Trigonal SrPd2Zn from first principles

SrPd2Zn was modelled from SrPd2In (R-3m) by replacing In by Zn.

The geometry is from r2SCAN (500 eV cutoff) under symmetry constraints. Values from the hybrid HSE06 follow a separate relaxation.

Computing times, on virtual CPUs of a shared AMD EPYC server
Method | k-points | One run
r2SCAN | 10×10×10 | 48 s on 1 CPU
r2SCAN+SOC | 10×10×10 | 59 s on 2 CPUs
HSE06 | 8×8×8 | 49 s on 4 CPUs
One run is the wall time to compute the 4-atom cell from scratch, at fixed geometry with those k-points, plus any analysis of its bands, orbitals and charges, which differs between methods.

The plasma energy is the unscreened one, from the bands' slopes on the Fermi surface, which was sampled on a fine grid of its own, and not on the k-mesh. It is not the plasmon's energy, which is shifted by transitions between bands. Among metals that have been measured, Drude fits to optical data mostly come within 10% of such values for simple and noble metals. They are up to about 40% lower for transition metals and their compounds, and lower still for strongly correlated ones. The mean over directions is a root mean square. The resistivity is only the part that phonons cause in a perfect, ordered crystal, by the Boltzmann equation with harmonic phonons and no thermal expansion. In tests, half of 74 compounds measured 1.1 to 2 times r2SCAN's value, or 1.2 to 2.1 times PBEsol's, in part from their defects. A quarter measured more, carbides often several times as much, and a few about a third less than was computed. The mean over directions is the inverse of the mean conductivity, and is near a polycrystal's value. HSE06 tends to make a metal's bands too wide and its moments too large, so a GGA is often nearer to measurement.

data_SrPd2Zn
_symmetry_space_group_name_H-M 'R-3m'
_symmetry_Int_Tables_number 166
_cell_length_a 4.403
_cell_length_b 4.403
_cell_length_c 15.502
_cell_angle_alpha 90
_cell_angle_beta 90
_cell_angle_gamma 120
loop_
_atom_site_label
_atom_site_fract_x
_atom_site_fract_y
_atom_site_fract_z
Sr1 0 0 0
Pd1 0 0 0.1985
Zn1 0 0 0.5

At 0 K, r2SCAN finds no imaginary vibration in a supercell of 256 atoms.

Property | Method and value
Formation energy (eV/atom) | r2SCAN gives −0.617, HSE06 gives −0.719
Volume per atom (Å³) | r2SCAN gives 21.69, HSE06 gives 22.04
Resistivity from phonons at 300 K (mean over directions), in μΩ cm | r2SCAN gives 7.27
Drude plasma energy (mean over directions), in eV | r2SCAN gives 5.18

It has no band gap in r2SCAN. It has none in HSE06 either.